Monoclinic KLiCdO2 from first principles

This crystal was built from CsLiCdO2 (P-1) by replacing Cs by K.

Our DFT code relaxed the cell in HSE06, with our DFT code's soft PAW datasets, plane waves to 420 eV, Gaussian smearing of 0.02 eV. That geometry also served for mBJ (VASP). A copy was also relaxed with r2SCAN (our DFT code) and the machine-learned potential SevenNet-l3i5.

Computing times, on virtual CPUs of a shared AMD EPYC server
Method | k-points | One run
HSE06 (our DFT code) | 7×7×3 | 85 s on 2 CPUs
r2SCAN (our DFT code) | 7×7×3 | 53 s on 1 CPU
mBJ (VASP) | 7×7×3 | not given
SevenNet-l3i5 | n/a | under 1 s on 1 CPU
One run is the wall time to compute the 10-atom cell from scratch, at fixed geometry with those k-points, plus any analysis of its bands, orbitals and charges, which differs between methods.

Monoclinic, C2/m (No. 12), with a = 11.500 Å, b = 3.570 Å, c = 7.614 Å, β = 100.4°
Li 4i (0.3116, 0, 0.449)
O 4i (0.3633, 0, 0.201), 4i (0.1391, 0, 0.438)
Cd 4i (0.0441, 0, 0.693)
K 4i (0.6757, 0, 0.154)

Band gap (eV): HSE06 gives 2.63, r2SCAN gives 1.69, mBJ gives 3.10
Formation energy (eV/atom): HSE06 gives −1.346, r2SCAN gives −1.497, SevenNet-l3i5 gives −1.356
Volume per atom (Å³): HSE06 gives 15.37, r2SCAN gives 15.25, SevenNet-l3i5 gives 16.14
Bulk modulus (GPa): HSE06 gives 54, r2SCAN gives 55, SevenNet-l3i5 gives 48
Harmonic-mean electron mass (m_e): r2SCAN gives 0.404, mBJ gives 0.550
Shear modulus (GPa): HSE06 gives 22, r2SCAN gives 20, SevenNet-l3i5 gives 19
Debye temperature from elasticity (K): HSE06 gives 309, r2SCAN gives 294, SevenNet-l3i5 gives 291

In HSE06 the gap is nearly direct. MN12-L in the program VASP has no result, as it failed a test of convergence.

At 0 K, PBEsol in our DFT code finds no imaginary vibration at the zone centre.